PbAl4 (R-3m)

PbAl4 was modelled from InAl4 (R-3m; itself made from Al by substitution) by replacing In by Pb.

Structure relaxed by PBE in the program VASP. Relaxed separately: the machine-learned potential PET-OMat-S.

Computing times, on virtual CPUs of a shared server
Method | k-points | One run
PBE (VASP) | 15×15×15 | 2.4 min on 2 CPUs
r2SCAN (VASP) | 15×15×15 | 6.6 min on 2 CPUs
PET-OMat-S | n/a | under 1 s on 1 CPU
One run is the wall time to compute the 5-atom cell from scratch, at fixed geometry with those k-points, plus any analysis of its bands, orbitals and charges, which differs between methods.

A machine-learned potential finds that this structure, once disturbed, distorts and gains at least 123 meV per atom. The density of states is a broadened average over interpolated bands, and can be 20% or more from the value at the Fermi level itself.

The crystal is trigonal (R-3m). Its primitive cell in POSCAR format:
PbAl4
1.0
3.1488 0 0
-1.5744 -2.727 0
0 1.818 -12.0002
Al Pb
4 1
Direct
0.0891 0.1782 0.2673
0.9109 0.8218 0.7327
0.3037 0.6073 0.911
0.6963 0.3927 0.089
0.5 0 0.5

Formation energy (eV/atom): PBE gives 0.193, PET-OMat-S gives 0.202
Volume per atom (Å³): PBE gives 20.61, PET-OMat-S gives 20.69
Density of states at E_F (states/eV per atom): PBE gives 0.43

It has no band gap in PBE, and the states at the Fermi level are mainly Al p, Pb p and Al s.

At 0 K, PET-OMat-S finds almost no stiffness against one strain. In PBE it is unstable against its elements.